Cubic CsKMoF6 from first principles

The starting structure is that of Cs2MoCl6 (Fm-3m), with half of the Cs replaced by K and Cl replaced by F in one ordered arrangement.

LDA: plane-wave DFT (VASP), gave the structure
PET-OMat-S: machine-learned potential, relaxed for itself

Computing times, on virtual CPUs of a shared server
Method | k-points | One run
LDA (VASP) | 6×6×6 | 3.9 min on 1 CPU
r2SCAN (VASP) | 6×6×6 | 2.1 min on 6 CPUs
PET-OMat-S | n/a | under 1 s on 1 CPU
One run is the wall time to compute the 9-atom cell from scratch, at fixed geometry with those k-points, plus any analysis of its bands, orbitals and charges, which differs between methods.

A machine-learned potential finds that this structure, once disturbed, distorts and gains at least 18 meV per atom. The density of states is a broadened average over interpolated bands, and can be 20% or more from the value at the Fermi level itself. LDA often misses the gap of magnetic compounds like this one. Bulk CsKMoF6 was computed with parallel spins. At its relaxed geometry under LDA, one antiparallel start ends within 15 meV per magnetic atom, so the true order is left open. The k-mesh alone can make changes of about 3% in the density of states, so its trend here is hardly resolved.

The crystal is cubic, F-43m (No. 216), with a = 8.462 Å. Its sites are F 24f (0, 0, 0.230); K 4c (1/4, 1/4, 1/4); Mo 4a (0, 0, 0); Cs 4d (1/4, 1/4, 3/4).

Property | Method and value
Formation energy (eV/atom) | LDA gives −2.838
Spin moment per atom (μB) | LDA gives 0.22
Volume per atom (Å³) | LDA gives 16.83, PET-OMat-S gives 20.60
Density of states at E_F (states/eV per atom) | LDA gives 0.81

It has no band gap in LDA, and the states at the Fermi level are mainly Mo d and F p.

At 0 K, PET-OMat-S finds it unstable, with imaginary vibration at the zone centre (down to 48i cm⁻¹).